Relaxed structures: Cu5Si

In Cu5Si, every Cu atom was replaced by Pd, Ag or Au. Each began in the structure of Cu5Si, and the atoms and the lattice relaxed within its symmetry.

Cu5Si (Amm2), relaxed in PBEsol (VASP):
{"group": "Amm2", "cell": {"a": 4.089, "b": 2.645, "c": 12.81}, "sites": [["Cu", "2a", 0, 0, 0.3295], ["Cu", "2a", 0, 0, 0.664], ["Cu", "2a", 0, 0, 0.9945], ["Cu", "2b", 0.5, 0, 0.5459], ["Cu", "2b", 0.5, 0, 0.8759], ["Si", "2b", 0.5, 0, 0.2102]]}

Pd5Si (Cmmm), unstable to distortion according to a learned potential, relaxed in PBEsol (VASP):
{"group": "Cmmm", "cell": {"a": 2.896, "b": 13.314, "c": 4.461}, "sites": [["Pd", "2a", 0, 0, 0], ["Pd", "4i", 0, 0.3301, 0], ["Pd", "4j", 0, 0.1462, 0.5], ["Si", "2c", 0, 0.5, 0.5]]}

Ag5Si (Amm2), relaxed in PBEsol (VASP):
{"group": "Amm2", "cell": {"a": 4.615, "b": 2.868, "c": 14.772}, "sites": [["Ag", "2a", 0, 0, 0.3238], ["Ag", "2a", 0, 0, 0.6609], ["Ag", "2a", 0, 0, 0.9909], ["Ag", "2b", 0.5, 0, 0.5516], ["Ag", "2b", 0.5, 0, 0.8782], ["Si", "2b", 0.5, 0, 0.2145]]}

Au5Si (Amm2), unstable to distortion according to a learned potential, relaxed in PBEsol (VASP):
{"group": "Amm2", "cell": {"a": 4.781, "b": 2.892, "c": 14.502}, "sites": [["Au", "2a", 0, 0, 0.3263], ["Au", "2a", 0, 0, 0.6622], ["Au", "2a", 0, 0, 0.9931], ["Au", "2b", 0.5, 0, 0.5528], ["Au", "2b", 0.5, 0, 0.874], ["Si", "2b", 0.5, 0, 0.2116]]}

Pd5Si (Amm2), held on the lattice of Cu5Si, relaxed in r2SCAN (VASP):
{"group": "Amm2", "cell": {"a": 4.101, "b": 2.657, "c": 12.815}, "sites": [["Pd", "2a", 0, 0, 0.3311], ["Pd", "2a", 0, 0, 0.6665], ["Pd", "2a", 0, 0, 0.9967], ["Pd", "2b", 0.5, 0, 0.5505], ["Pd", "2b", 0.5, 0, 0.8658], ["Si", "2b", 0.5, 0, 0.2093]]}

Pd5Si (Amm2), held on the lattice of Cu5Si, relaxed in PBEsol (VASP):
{"group": "Amm2", "cell": {"a": 4.089, "b": 2.645, "c": 12.81}, "sites": [["Pd", "2a", 0, 0, 0.3305], ["Pd", "2a", 0, 0, 0.6658], ["Pd", "2a", 0, 0, 0.9963], ["Pd", "2b", 0.5, 0, 0.5504], ["Pd", "2b", 0.5, 0, 0.867], ["Si", "2b", 0.5, 0, 0.2098]]}
